Relaxed structures: LaLuO3

The amount of Cl in LaLuO3 was varied, by putting it in place of one O atom (4-fold site) in cells of 40 and 20 atoms. In each cell the atoms and the lattice relaxed.

LaLuO3 (Pnma), relaxed in r2SCAN+rVV10 (VASP):
{"group": "Pnma", "cell": {"a": 6.005, "b": 8.342, "c": 5.811}, "sites": [["La", "4c", 0.05, 0.25, 0.9859], ["Lu", "4b", 0, 0, 0.5], ["O", "4c", 0.0513, 0.75, 0.6214], ["O", "8d", 0.1954, 0.5639, 0.1935]]}

Cl substituting for O (4-fold site) in LaLuO3 (Pnma), 4.17% Cl, spin-polarized, relaxed in PBEsol (VASP):
40
Lattice="-5.9937 0 -5.864 5.9259 0 -5.7946 0 -8.5376 0" pbc="T T T"
O -1.83 -3.688 -9.926
O -1.83 -0.581 -9.926
O -0.341 -6.403 -9.515
Lu -0.041 -8.536 -8.764
Lu -0.041 -4.271 -8.764
La 2.653 -2.134 -8.818
La -2.733 -6.403 -8.657
La 3.27 -6.403 -8.14
O 0.288 -2.134 -8.068
O 1.674 -7.997 -7.498
O 1.674 -4.809 -7.498
O -1.282 -7.916 -7.057
O -1.282 -4.891 -7.057
O 4.699 -7.973 -6.927
O 4.699 -4.834 -6.927
O -2.614 -2.134 -6.761
O 3.206 -2.134 -6.493
La -5.746 -6.403 -6.019
Lu -3.017 -4.032 -5.976
Lu -3.017 -0.237 -5.976
La 0.161 -6.403 -5.902
Lu 2.908 -4.24 -5.758
Lu 2.908 -0.029 -5.758
La -0.255 -2.134 -5.734
La 5.595 -2.134 -5.662
O 2.657 -6.403 -5.195
Cl -3.059 -6.403 -5.037
O -4.757 -3.658 -4.717
O -4.757 -0.611 -4.717
O 1.177 -3.659 -4.609
O 1.177 -0.609 -4.609
O -1.755 -3.588 -4.198
O -1.755 -0.681 -4.198
O -0.331 -6.403 -3.545
La 2.609 -2.134 -3.132
Lu -0.055 -4.258 -2.917
Lu -0.055 -0.011 -2.917
O 0.273 -2.134 -2.155
O 1.749 -7.934 -1.722
O 1.749 -4.873 -1.722

Cl substituting for O (4-fold site) in LaLuO3 (Pnma), 8.33% Cl, spin-polarized, relaxed in PBEsol (VASP):
20
Lattice="0.0328 0 5.9425 5.8823 0 0.035 0 8.8027 0" pbc="T T T"
La 5.739 6.602 0.179
Cl 2.883 2.201 0.782
O 1.358 5.111 1.337
O 1.358 8.093 1.337
O 4.327 5.128 1.548
O 4.327 8.076 1.548
O 5.718 2.201 2.287
La 2.755 6.602 2.738
Lu 5.888 4.403 2.987
Lu 5.888 8.801 2.987
La 3.106 2.201 3.502
O 0.318 6.602 3.72
O 1.532 0.703 4.473
O 1.532 3.698 4.473
O 4.536 0.674 4.643
O 4.536 3.728 4.643
O 3.275 6.602 5.064
La 0.079 2.201 5.803
Lu 2.955 4.677 5.85
Lu 2.955 8.527 5.85

Cl substituting for O (4-fold site) in LaLuO3 (Pnma), 8.33% Cl, spin-polarized, relaxed in r2SCAN+rVV10 (VASP) (doubtful):
20
Lattice="-0.0202 0 6.0096 5.9161 0 -0.0172 0 8.7442 0" pbc="T T T"
La 5.782 6.558 0.116
Cl 2.994 2.186 0.786
O 1.341 5.069 1.308
O 1.341 8.047 1.308
O 4.376 5.069 1.492
O 4.376 8.048 1.492
O 0.029 2.186 2.283
La 2.784 6.558 2.771
Lu -0.008 4.373 2.977
Lu -0.008 8.743 2.977
La 2.95 2.186 3.528
O 0.276 6.558 3.74
O 4.482 0.648 4.601
O 1.428 0.702 4.6
O 1.428 3.67 4.6
O 4.482 3.724 4.601
O 3.217 6.558 5.107
La 0.004 2.186 5.883
Lu 2.917 4.638 5.899
Lu 2.917 8.478 5.899
